Relaxed structures: HfZrTiN3

A uniaxial stress strained HfZrTiN3 along [11-20]. Positive strain is tensile. The atoms and the rest of the lattice relaxed, so that the only stress is the imposed one.

HfZrTiN3 (P3m1), +0.8% uniaxial strain along [11-20], relaxed in PBEsol (VASP):
{"group": "Cm", "cell": {"a": 5.424, "b": 3.161, "c": 7.619, "beta": 90.11}, "sites": [["Hf", "2a", 0.4998, 0.5, 0.0084], ["N", "2a", 0.0004, 0, 0.484], ["N", "2a", 0.1663, 0.5, 0.1747], ["N", "2a", 0.3333, 0, 0.8402], ["Ti", "2a", 0.3334, 0, 0.3346], ["Zr", "2a", 0.1668, 0.5, 0.6581]]}

HfZrTiN3 (P3m1), +1.6% uniaxial strain along [11-20], relaxed in PBEsol (VASP):
{"group": "Cm", "cell": {"a": 5.416, "b": 3.186, "c": 7.599, "beta": 90.21}, "sites": [["Hf", "2a", 0.4996, 0.5, 0.0085], ["N", "2a", 0.0008, 0, 0.4842], ["N", "2a", 0.1659, 0.5, 0.1745], ["N", "2a", 0.3333, 0, 0.8402], ["Ti", "2a", 0.3335, 0, 0.3347], ["Zr", "2a", 0.1669, 0.5, 0.6579]]}

HfZrTiN3 (P3m1), +2.4% uniaxial strain along [11-20], relaxed in PBEsol (VASP):
{"group": "Cm", "cell": {"a": 5.408, "b": 3.211, "c": 7.579, "beta": 90.31}, "sites": [["Hf", "2a", 0.4995, 0.5, 0.0086], ["N", "2a", 0.0012, 0, 0.4845], ["N", "2a", 0.1656, 0.5, 0.1742], ["N", "2a", 0.3332, 0, 0.8402], ["Ti", "2a", 0.3336, 0, 0.3349], ["Zr", "2a", 0.1669, 0.5, 0.6577]]}

HfZrTiN3 (P3m1), +2.4% uniaxial strain along [11-20], other dimensions held, relaxed in PBEsol (VASP):
{"group": "Cm", "cell": {"a": 5.432, "b": 3.211, "c": 7.639, "beta": 90.0}, "sites": [["Hf", "2a", 0.4995, 0.5, 0.9916], ["N", "2a", 0.0012, 0, 0.5154], ["N", "2a", 0.1654, 0.5, 0.8262], ["N", "2a", 0.3333, 0, 0.1596], ["Ti", "2a", 0.3336, 0, 0.665], ["Zr", "2a", 0.167, 0.5, 0.3422]]}
